Relaxed structures: Pd2InAl3

In Pd2InAl3, every In atom was replaced by Ga or Cd. Each began in the structure of Pd2InAl3, and the atoms and the lattice relaxed within its symmetry.

Pd2CdAl3 (Fmm2), held on the lattice of Pd2InAl3, relaxed in PBEsol (GPAW):
{"group": "Fmm2", "cell": {"a": 5.39, "b": 8.886, "c": 8.477}, "sites": [["Al", "4a", 0, 0, 0.6952], ["Al", "8c", 0, 0.1664, 0.9917], ["Cd", "4a", 0, 0, 0.3487], ["Pd", "8b", 0.25, 0.25, 0.2364]]}
